Monoclinic CdSn2I6 from first principles

The starting structure is a calculated one from the Alexandria database (agm005716038).

How was it computed?
The geometry is from r2SCAN+rVV10 (our DFT code, 500 eV cutoff) under symmetry constraints. Single-point runs followed with the hybrid HSE06 (our DFT code) and TASK (GPAW). Values from rVV10 (our DFT code) follow a separate relaxation.

Computing times, on virtual CPUs of a shared AMD EPYC server
Method | k-points | One run
r2SCAN+rVV10 (our DFT code) | 6×6×3 | 79 s on 2 CPUs
r2SCAN+rVV10 (VASP) | 6×6×3 | not given
rVV10 (our DFT code) | 6×6×3 | 76 s on 1 CPU
r2SCAN+SOC (our DFT code) | 6×6×3 | 76 s on 4 CPUs
TASK (GPAW) | 6×6×3 | not given
HISS (our DFT code) | 3×3×1 | 64 s on 1 CPU
HSE06 (our DFT code) | 3×3×1 | 53 s on 1 CPU
One run is the wall time to compute the 9-atom cell from scratch, at fixed geometry with those k-points, plus any analysis of its bands, orbitals and charges, which differs between methods.

Spin-orbit coupling is left out of the properties listed below, though the crystal holds I. The formation energy's elemental references include the I2 molecule. TASK is a meta-GGA for band gaps, whose exchange depends strongly on the kinetic energy density, with LDA correlation.

Where are the atoms?
Monoclinic, C2/m (No. 12), with a = 16.032 Å, b = 4.384 Å, c = 10.364 Å, β = 103.9°
Cd 2a (0, 0, 0)
Sn 4i (0.6663, 0, 0.3319)
I 4i (0.0196, 0, 0.2958), 4i (0.3116, 0, 0.3524), 4i (0.6334, 0, 0.0201)

Cd has 6 I at 3.01 to 3.03 Å; Sn has 6 I at 3.15 to 3.20 Å.

What does the calculation predict?
Property | Method and value
Band gap (eV) | r2SCAN+rVV10 gives 1.79, HSE06 gives 2.20, rVV10 gives 1.28, TASK gives 2.52
Formation energy (eV/atom) | r2SCAN+rVV10 gives −0.848, rVV10 gives −0.888
Volume per atom (Å³) | r2SCAN+rVV10 gives 39.27, rVV10 gives 39.93
Bulk modulus (GPa) | rVV10 gives 18
Harmonic-mean electron mass (m_e) | r2SCAN+rVV10 gives 0.394, rVV10 gives 0.340
Harmonic-mean hole mass (m_e) | r2SCAN+rVV10 gives 0.70, rVV10 gives 0.68, TASK gives 0.76
Shear modulus (GPa) | rVV10 gives 8

In r2SCAN+rVV10 the gap is indirect; the valence edge is mainly I p and Sn s; the conduction edge is mainly Cd s and I p.

What is known of its stability?
At 0 K, r2SCAN+rVV10 finds no imaginary vibration at the zone centre.